Computed properties of BaInO2I (Cmcm)

BaInO2I was built from BaBiO2I (Cmcm) by replacing Bi by In.

How was it computed?
PBEsol: plane-wave DFT, gave the structure
HSE06: hybrid DFT, at the PBEsol geometry
SevenNet-0: machine-learned potential, relaxed for itself

Computing times, on virtual CPUs of a shared Intel Xeon (Granite Rapids) server
Method | k-points | One run
PBEsol | 5×5×4 | 28 s on 1 CPU
r2SCAN+D3(BJ) | 5×5×4 | 56 s on 1 CPU
HSE06 | 3×3×3 | 4.2 min on 1 CPU
SevenNet-0 | n/a | under 1 s on 1 CPU
One run is the wall time to compute the 10-atom cell from scratch, at fixed geometry with those k-points, plus any analysis of its bands, orbitals and charges, which differs between methods.

An atom moved by 0.9 Å as the cell relaxed, so its bonds may not be those that it was built with. Spin-orbit coupling is left out of the properties listed below, though the crystal holds I. The formation energy's elemental references include the I2 molecule.

Where are the atoms?
The crystal is orthorhombic (Cmcm). Its primitive cell in extended XYZ format, in Å:
10
Lattice="3.1552 -6.5326 0 3.1552 6.5326 0 0 0 6.1046" pbc="T T T"
O 4.859 0 3.052
O 1.452 0 3.052
O 1.452 0 0
O 4.859 0 0
I 3.155 3.373 4.578
I 3.155 -3.373 1.526
Ba 3.155 -1.356 4.578
Ba 3.155 1.356 1.526
In 3.155 6.529 1.526
In 3.155 -6.529 4.578

Ba has 4 O at 2.66 Å; In has 1 I at 3.16 and 4 O at 2.11 Å.

What does the calculation predict?
Band gap (eV): PBEsol gives 2.46, HSE06 gives 3.80
Formation energy (eV/atom): PBEsol gives −1.903, SevenNet-0 gives −1.902
Volume per atom (Å³): PBEsol gives 25.17, SevenNet-0 gives 26.84
Bulk modulus (GPa): PBEsol gives 34, SevenNet-0 gives 32
Harmonic-mean electron mass (m_e): PBEsol gives 0.357
Shear modulus (GPa): PBEsol gives 17, SevenNet-0 gives 15

In PBEsol the gap is nearly direct.

What is known of its stability?
At 0 K, PBEsol finds no imaginary vibration at the zone centre.